Relaxed structures: SrTiO3

In SrTiO3, one Ti atom in 6 was replaced by Ni, Sb or Ta. All runs used one cell of 30 atoms, in which the atoms and the lattice relaxed.

SrTiO3 (Imma), relaxed in PBEsol:
{"group": "Imma", "cell": {"a": 5.496, "b": 7.763, "c": 5.512}, "sites": [["O", "4e", 0, 0.25, 0.0334], ["O", "8g", 0.25, 0.017, 0.75], ["Sr", "4e", 0, 0.25, 0.5008], ["Ti", "4a", 0, 0, 0]]}

SrTiO3 (Imma), relaxed in r2SCAN+rVV10:
{"group": "Imma", "cell": {"a": 5.508, "b": 7.783, "c": 5.517}, "sites": [["O", "4e", 0, 0.25, 0.9756], ["O", "8g", 0.25, 0.0123, 0.25], ["Sr", "4e", 0, 0.25, 0.4997], ["Ti", "4a", 0, 0, 0]]}

Ni substituting for Ti in SrTiO3 (Imma), 1 in 6, relaxed in r2SCAN:
{"group": "C2/m", "cell": {"a": 9.502, "b": 16.462, "c": 5.488, "beta": 125.27}, "sites": [["Ni", "2d", 0, 0.5, 0.5], ["O", "4i", 0.2454, 0.5, 0.7366], ["O", "8j", 0.004, 0.0837, 0.755], ["O", "8j", 0.0041, 0.4192, 0.748], ["O", "8j", 0.0043, 0.2516, 0.7551], ["O", "8j", 0.2497, 0.166, 0.7415], ["Sr", "4i", 0.2425, 0.5, 0.2424], ["Sr", "8j", 0.2458, 0.336, 0.7456], ["Ti", "2a", 0, 0, 0], ["Ti", "4g", 0, 0.3335, 0], ["Ti", "4h", 0, 0.166, 0.5]]}

Ni substituting for Ti in SrTiO3 (Imma), 1 in 6, relaxed in PBEsol:
{"group": "C2/m", "cell": {"a": 9.462, "b": 16.378, "c": 5.468, "beta": 125.3}, "sites": [["Ni", "2d", 0, 0.5, 0.5], ["O", "4i", 0.2456, 0.5, 0.7228], ["O", "8j", 0.0104, 0.0837, 0.7611], ["O", "8j", 0.0104, 0.4192, 0.7545], ["O", "8j", 0.0113, 0.2517, 0.7623], ["O", "8j", 0.2496, 0.1661, 0.7286], ["Sr", "4i", 0.2438, 0.5, 0.2433], ["Sr", "8j", 0.2464, 0.3358, 0.7462], ["Ti", "2a", 0, 0, 0], ["Ti", "4g", 0, 0.3343, 0], ["Ti", "4h", 0, 0.1664, 0.5]]}

Ni substituting for Ti in SrTiO3 (Imma), 1 in 6, relaxed in r2SCAN+rVV10:
{"group": "C2/m", "cell": {"a": 9.477, "b": 16.414, "c": 5.472, "beta": 125.26}, "sites": [["Ni", "2d", 0, 0.5, 0.5], ["O", "4i", 0.2452, 0.5, 0.7369], ["O", "8j", 0.0039, 0.4193, 0.7477], ["O", "8j", 0.0039, 0.0837, 0.7547], ["O", "8j", 0.0042, 0.2516, 0.755], ["O", "8j", 0.2498, 0.166, 0.7419], ["Sr", "4i", 0.2434, 0.5, 0.2432], ["Sr", "8j", 0.2463, 0.3358, 0.7462], ["Ti", "2a", 0, 0, 0], ["Ti", "4g", 0, 0.334, 0], ["Ti", "4h", 0, 0.1663, 0.5]]}

Sb substituting for Ti in SrTiO3 (Imma), 1 in 6, relaxed in r2SCAN:
{"group": "C2/m", "cell": {"a": 9.608, "b": 16.676, "c": 5.567, "beta": 125.38}, "sites": [["O", "4i", 0.25, 0, 0.2145], ["O", "8j", 0.0133, 0.2504, 0.2615], ["O", "8j", 0.0149, 0.083, 0.2644], ["O", "8j", 0.0186, 0.4173, 0.2702], ["O", "8j", 0.2497, 0.3333, 0.2218], ["Sb", "2d", 0, 0.5, 0.5], ["Sr", "4i", 0.2446, 0, 0.7425], ["Sr", "8j", 0.2478, 0.1693, 0.2477], ["Ti", "2a", 0, 0, 0], ["Ti", "4g", 0, 0.3289, 0], ["Ti", "4h", 0, 0.1645, 0.5]]}

Sb substituting for Ti in SrTiO3 (Imma), 1 in 6, relaxed in PBEsol:
{"group": "C2/m", "cell": {"a": 9.568, "b": 16.604, "c": 5.55, "beta": 125.42}, "sites": [["O", "4i", 0.2491, 0, 0.2029], ["O", "8j", 0.017, 0.2502, 0.2654], ["O", "8j", 0.0192, 0.083, 0.2685], ["O", "8j", 0.0249, 0.4168, 0.2756], ["O", "8j", 0.2497, 0.3331, 0.2139], ["Sb", "2d", 0, 0.5, 0.5], ["Sr", "4i", 0.2434, 0, 0.7396], ["Sr", "8j", 0.2473, 0.1696, 0.2475], ["Ti", "2a", 0, 0, 0], ["Ti", "4g", 0, 0.3289, 0], ["Ti", "4h", 0, 0.1646, 0.5]]}

Sb substituting for Ti in SrTiO3 (Imma), 1 in 6, relaxed in r2SCAN+rVV10:
{"group": "C2/m", "cell": {"a": 9.582, "b": 16.629, "c": 5.553, "beta": 125.39}, "sites": [["O", "4i", 0.2499, 0, 0.213], ["O", "8j", 0.0139, 0.2504, 0.2624], ["O", "8j", 0.0156, 0.0831, 0.2649], ["O", "8j", 0.0194, 0.4172, 0.2707], ["O", "8j", 0.2496, 0.3333, 0.2204], ["Sb", "2d", 0, 0.5, 0.5], ["Sr", "4i", 0.2446, 0, 0.7424], ["Sr", "8j", 0.2477, 0.1693, 0.2476], ["Ti", "2a", 0, 0, 0], ["Ti", "4g", 0, 0.329, 0], ["Ti", "4h", 0, 0.1646, 0.5]]}

Ta substituting for Ti in SrTiO3 (Imma), 1 in 6, relaxed in r2SCAN:
{"group": "C2/m", "cell": {"a": 9.619, "b": 16.677, "c": 5.565, "beta": 125.34}, "sites": [["O", "4i", 0.2493, 0, 0.2206], ["O", "8j", 0.0123, 0.25, 0.2617], ["O", "8j", 0.0134, 0.083, 0.2631], ["O", "8j", 0.0148, 0.4166, 0.2644], ["O", "8j", 0.2497, 0.3334, 0.2241], ["Sr", "4i", 0.2432, 0, 0.7423], ["Sr", "8j", 0.2471, 0.1696, 0.2472], ["Ta", "2d", 0, 0.5, 0.5], ["Ti", "2a", 0, 0, 0], ["Ti", "4g", 0, 0.33, 0], ["Ti", "4h", 0, 0.1654, 0.5]]}

Ta substituting for Ti in SrTiO3 (Imma), 1 in 6, relaxed in PBEsol:
{"group": "C2/m", "cell": {"a": 9.574, "b": 16.599, "c": 5.545, "beta": 125.38}, "sites": [["O", "4i", 0.2489, 0, 0.2106], ["O", "8j", 0.0166, 0.2499, 0.2662], ["O", "8j", 0.0179, 0.083, 0.2676], ["O", "8j", 0.0199, 0.4164, 0.2691], ["O", "8j", 0.2497, 0.3333, 0.2155], ["Sr", "4i", 0.2431, 0, 0.7413], ["Sr", "8j", 0.247, 0.1697, 0.2475], ["Ta", "2d", 0, 0.5, 0.5], ["Ti", "2a", 0, 0, 0], ["Ti", "4g", 0, 0.3301, 0], ["Ti", "4h", 0, 0.1654, 0.5]]}

Ta substituting for Ti in SrTiO3 (Imma), 1 in 6, relaxed in r2SCAN+rVV10:
{"group": "C2/m", "cell": {"a": 9.593, "b": 16.63, "c": 5.551, "beta": 125.35}, "sites": [["O", "4i", 0.2492, 0, 0.2184], ["O", "8j", 0.0133, 0.25, 0.2629], ["O", "8j", 0.0144, 0.083, 0.264], ["O", "8j", 0.0159, 0.4165, 0.2653], ["O", "8j", 0.2496, 0.3334, 0.2221], ["Sr", "4i", 0.2432, 0, 0.7422], ["Sr", "8j", 0.2471, 0.1695, 0.2473], ["Ta", "2d", 0, 0.5, 0.5], ["Ti", "2a", 0, 0, 0], ["Ti", "4g", 0, 0.3301, 0], ["Ti", "4h", 0, 0.1654, 0.5]]}
